Relaxed structures: ScAl2B6

In ScAl2B6, every B atom was replaced by C, P or Ga. Each began in the structure of ScAl2B6, and the atoms and the lattice relaxed within its symmetry.

ScAl2B6 (P6/mmm), relaxed in PBEsol (VASP):
{"group": "P6/mmm", "cell": {"a": 5.259, "c": 3.332}, "sites": [["Al", "2c", "1/3", "2/3", 0], ["B", "6k", 0, 0.3352, 0.5], ["Sc", "1a", 0, 0, 0]]}

ScAl2B6 (P6/mmm), relaxed in LDA (GPAW):
{"group": "P6/mmm", "cell": {"a": 5.213, "c": 3.3}, "sites": [["Al", "2c", "1/3", "2/3", 0], ["B", "6k", 0, 0.3351, 0.5], ["Sc", "1a", 0, 0, 0]]}

ScAl2B6 (P6/mmm), relaxed in vdW-DF3-opt2 (Quantum ESPRESSO):
{"group": "P6/mmm", "cell": {"a": 5.276, "c": 3.358}, "sites": [["Al", "2c", "1/3", "2/3", 0], ["B", "6k", 0, 0.3351, 0.5], ["Sc", "1a", 0, 0, 0]]}

ScAl2P6 (P6/mmm), unstable to distortion according to a learned potential, relaxed in PBEsol (VASP):
{"group": "P6/mmm", "cell": {"a": 7.486, "c": 3.22}, "sites": [["Al", "2c", "1/3", "2/3", 0], ["P", "6k", 0, 0.2977, 0.5], ["Sc", "1a", 0, 0, 0]]}

ScAl2P6 (P6/mmm), unstable to distortion according to a learned potential, relaxed in LDA (GPAW):
{"group": "P6/mmm", "cell": {"a": 7.451, "c": 3.2}, "sites": [["Al", "2c", "1/3", "2/3", 0], ["P", "6k", 0, 0.2975, 0.5], ["Sc", "1a", 0, 0, 0]]}

ScAl2P6 (P6/mmm), unstable to distortion according to a learned potential, relaxed in vdW-DF3-opt2 (Quantum ESPRESSO):
{"group": "P6/mmm", "cell": {"a": 7.642, "c": 3.278}, "sites": [["Al", "2c", "1/3", "2/3", 0], ["P", "6k", 0, 0.2933, 0.5], ["Sc", "1a", 0, 0, 0]]}

ScAl2Ga6 (P6/mmm), unstable to distortion according to a learned potential, relaxed in PBEsol (VASP) (doubtful: two programs disagree under PBEsol):
{"group": "P6/mmm", "cell": {"a": 7.705, "c": 3.008}, "sites": [["Al", "2c", "1/3", "2/3", 0], ["Ga", "6k", 0, 0.3368, 0.5], ["Sc", "1a", 0, 0, 0]]}

ScAl2Ga6 (P6/mmm), unstable to distortion according to a learned potential, relaxed in LDA (GPAW):
{"group": "P6/mmm", "cell": {"a": 7.673, "c": 2.965}, "sites": [["Al", "2c", "1/3", "2/3", 0], ["Ga", "6k", 0, 0.3362, 0.5], ["Sc", "1a", 0, 0, 0]]}

ScAl2Ga6 (P6/mmm), unstable to distortion according to a learned potential, relaxed in vdW-DF3-opt2 (Quantum ESPRESSO):
{"group": "P6/mmm", "cell": {"a": 7.791, "c": 3.034}, "sites": [["Al", "2c", "1/3", "2/3", 0], ["Ga", "6k", 0, 0.3365, 0.5], ["Sc", "1a", 0, 0, 0]]}

ScAl2C6 (P6/mmm), held on the lattice of ScAl2B6, relaxed in r2SCAN (VASP):
{"group": "P6/mmm", "cell": {"a": 5.266, "c": 3.354}, "sites": [["Al", "2c", "1/3", "2/3", 0], ["C", "6k", 0, 0.3611, 0.5], ["Sc", "1a", 0, 0, 0]]}

ScAl2C6 (P6/mmm), held on the lattice of ScAl2B6, relaxed in PBEsol (VASP):
{"group": "P6/mmm", "cell": {"a": 5.259, "c": 3.332}, "sites": [["Al", "2c", "1/3", "2/3", 0], ["C", "6k", 0, 0.3589, 0.5], ["Sc", "1a", 0, 0, 0]]}

ScAl2C6 (P6/mmm), held on the lattice of ScAl2B6, relaxed in LDA (GPAW):
{"group": "P6/mmm", "cell": {"a": 5.213, "c": 3.3}, "sites": [["Al", "2c", "1/3", "2/3", 0], ["C", "6k", 0, 0.3591, 0.5], ["Sc", "1a", 0, 0, 0]]}

ScAl2C6 (P6/mmm), held on the lattice of ScAl2B6, relaxed in vdW-DF3-opt2 (Quantum ESPRESSO):
{"group": "P6/mmm", "cell": {"a": 5.276, "c": 3.358}, "sites": [["Al", "2c", "1/3", "2/3", 0], ["C", "6k", 0, 0.3588, 0.5], ["Sc", "1a", 0, 0, 0]]}
